Relaxed structures: HfSiO4

In HfSiO4, one Hf atom in 4 was replaced by Sc, Y or Zr. All runs used one cell of 24 atoms, in which the atoms and the lattice relaxed.

Sc substituting for Hf in HfSiO4 (Cmmm), 1 in 4, relaxed in r2SCAN (VASP):
{"group": "Immm", "cell": {"a": 6.322, "b": 6.525, "c": 11.715}, "sites": [["Hf", "2b", 0, 0.5, 0.5], ["Hf", "4j", 0, 0.5, 0.2459], ["O", "4g", 0, 0.1763, 0], ["O", "4h", 0, 0.179, 0.5], ["O", "8l", 0, 0.1787, 0.2483], ["O", "8m", 0.221, 0.5, 0.3746], ["O", "8m", 0.2263, 0.5, 0.1263], ["Sc", "2d", 0, 0.5, 0], ["Si", "4i", 0, 0, 0.1227], ["Si", "4i", 0, 0, 0.375]]}

Sc substituting for Hf in HfSiO4 (Cmmm), 1 in 4, relaxed in PBE (VASP):
{"group": "Immm", "cell": {"a": 6.378, "b": 6.588, "c": 11.81}, "sites": [["Hf", "2b", 0, 0.5, 0.5], ["Hf", "4j", 0, 0.5, 0.2458], ["O", "4g", 0, 0.1765, 0], ["O", "4h", 0, 0.179, 0.5], ["O", "8l", 0, 0.1788, 0.2483], ["O", "8m", 0.2202, 0.5, 0.3746], ["O", "8m", 0.2254, 0.5, 0.1261], ["Sc", "2d", 0, 0.5, 0], ["Si", "4i", 0, 0, 0.1226], ["Si", "4i", 0, 0, 0.375]]}

Y substituting for Hf in HfSiO4 (Cmmm), 1 in 4, relaxed in r2SCAN (VASP):
{"group": "Immm", "cell": {"a": 6.363, "b": 6.596, "c": 11.879}, "sites": [["Hf", "2b", 0, 0.5, 0.5], ["Hf", "4j", 0, 0.5, 0.2495], ["O", "4g", 0, 0.17, 0], ["O", "4h", 0, 0.1779, 0.5], ["O", "8l", 0, 0.1801, 0.2425], ["O", "8m", 0.219, 0.5, 0.3759], ["O", "8m", 0.2339, 0.5, 0.1351], ["Si", "4i", 0, 0, 0.1211], ["Si", "4i", 0, 0, 0.372], ["Y", "2d", 0, 0.5, 0]]}

Y substituting for Hf in HfSiO4 (Cmmm), 1 in 4, relaxed in PBE (VASP):
{"group": "Immm", "cell": {"a": 6.418, "b": 6.658, "c": 11.98}, "sites": [["Hf", "2b", 0, 0.5, 0.5], ["Hf", "4j", 0, 0.5, 0.2496], ["O", "4g", 0, 0.1704, 0], ["O", "4h", 0, 0.178, 0.5], ["O", "8l", 0, 0.1802, 0.2425], ["O", "8m", 0.2181, 0.5, 0.3759], ["O", "8m", 0.2329, 0.5, 0.1349], ["Si", "4i", 0, 0, 0.121], ["Si", "4i", 0, 0, 0.3719], ["Y", "2d", 0, 0.5, 0]]}

Zr substituting for Hf in HfSiO4 (Cmmm), 1 in 4, relaxed in r2SCAN (VASP):
{"group": "Immm", "cell": {"a": 6.32, "b": 6.514, "c": 11.815}, "sites": [["Hf", "2b", 0, 0.5, 0.5], ["Hf", "4j", 0, 0.5, 0.2505], ["O", "4g", 0, 0.1771, 0], ["O", "4h", 0, 0.1785, 0.5], ["O", "8l", 0, 0.1788, 0.2491], ["O", "8m", 0.2211, 0.5, 0.3752], ["O", "8m", 0.2229, 0.5, 0.1265], ["Si", "4i", 0, 0, 0.125], ["Si", "4i", 0, 0, 0.3745], ["Zr", "2d", 0, 0.5, 0]]}

Zr substituting for Hf in HfSiO4 (Cmmm), 1 in 4, relaxed in PBE (VASP):
{"group": "Immm", "cell": {"a": 6.381, "b": 6.575, "c": 11.899}, "sites": [["Hf", "2b", 0, 0.5, 0.5], ["Hf", "4j", 0, 0.5, 0.2504], ["O", "4g", 0, 0.1774, 0], ["O", "4h", 0, 0.1786, 0.5], ["O", "8l", 0, 0.1788, 0.2493], ["O", "8m", 0.2203, 0.5, 0.3751], ["O", "8m", 0.2217, 0.5, 0.1262], ["Si", "4i", 0, 0, 0.125], ["Si", "4i", 0, 0, 0.3746], ["Zr", "2d", 0, 0.5, 0]]}
